Computed properties of MgZn2S2Te (P3m1)

This crystal was built from CdZn2S2Te (P3m1; itself made from ZnS by substitution) by replacing Cd by Mg.

We optimised the atoms and lattice with plane-wave PBEsol in VASP, keeping the symmetry. We then ran the hybrid HSE06 (VASP) and r2SCAN (GPAW) on the result.

Computing times, on virtual CPUs of a shared server
Method | k-points | One run
PBEsol (VASP) | 8×8×3 | not given
r2SCAN (GPAW) | 8×8×3 | 3.4 min on 2 CPUs
HSE06 (VASP) | 4×4×2 | not given
One run is the wall time to compute the 6-atom cell from scratch, at fixed geometry with those k-points, plus any analysis of its bands, orbitals and charges, which differs between methods.

Spin-orbit coupling is left out of the properties listed below, though the crystal holds Te. The formation energy's elemental references include the S8 molecule. The thermal expansion is from quasi-harmonic theory to first order, for the perfect crystal. Against 85 measured crystals, PBEsol's mean coefficient was typically 8% off in insulators and 12% in metals, mostly too low, and one time in ten a quarter off or more. The phonons were computed in supercells, with k-meshes of their own.

The crystal is trigonal (P3m1). Its primitive cell in POSCAR format:
MgZn2S2Te
1.0
4.0382 0 0
-2.0191 3.4972 0
0 0 9.8401
S Zn Mg Te
2 2 1 1
Direct
0.6667 0.3333 0.4113
0.3333 0.6667 0.0858
0 0 0.019
0.6667 0.3333 0.6461
0.3333 0.6667 0.3353
0 0 0.7525

Band gap (eV): PBEsol gives 0.46, HSE06 gives 1.51, r2SCAN gives 1.01
Formation energy (eV/atom): PBEsol gives −0.821
Volume per atom (Å³): PBEsol gives 23.16
Mean linear thermal expansion coefficient at 300 K (10⁻⁶/K): PBEsol gives 6.61

In PBEsol the gap is direct; the valence edge is mainly Te p; the conduction edge is mainly Zn s and S s.

At 0 K, PBEsol finds no imaginary vibration at the zone centre.